Relaxed structures: Hf2Ge

In Hf2Ge, a fraction x of the Ge atoms was replaced by Ni. Every composition used one cell of 12 atoms with 4 of these sites, and the atoms and the lattice relaxed.

Hf8NiGe3 (P422), relaxed in PBEsol (VASP):
{"group": "P422", "cell": {"a": 6.502, "c": 5.234}, "sites": [["Ge", "1a", 0, 0, 0], ["Ge", "1c", 0.5, 0.5, 0], ["Ge", "1d", 0.5, 0.5, 0.5], ["Hf", "8p", 0.1535, 0.3404, 0.7482], ["Ni", "1b", 0, 0, 0.5]]}

Hf4NiGe (I422), relaxed in r2SCAN (VASP):
{"group": "I422", "cell": {"a": 6.479, "c": 5.283}, "sites": [["Ge", "2b", 0, 0, 0.5], ["Hf", "8j", 0.159, 0.341, 0.25], ["Ni", "2a", 0, 0, 0]]}

Hf4NiGe (I422), relaxed in PBEsol (VASP):
{"group": "I422", "cell": {"a": 6.46, "c": 5.191}, "sites": [["Ge", "2b", 0, 0, 0.5], ["Hf", "8j", 0.1582, 0.3418, 0.25], ["Ni", "2a", 0, 0, 0]]}

Hf8Ni3Ge (P422), relaxed in PBEsol (VASP):
{"group": "P422", "cell": {"a": 6.433, "c": 5.124}, "sites": [["Ge", "1c", 0.5, 0.5, 0], ["Hf", "8p", 0.1551, 0.3344, 0.7472], ["Ni", "1a", 0, 0, 0], ["Ni", "1b", 0, 0, 0.5], ["Ni", "1d", 0.5, 0.5, 0.5]]}

Hf2Ni (I4/mcm), relaxed in r2SCAN (VASP):
{"group": "I4/mcm", "cell": {"a": 6.362, "c": 5.228}, "sites": [["Hf", "8h", 0.165, 0.335, 0], ["Ni", "4a", 0, 0, 0.25]]}
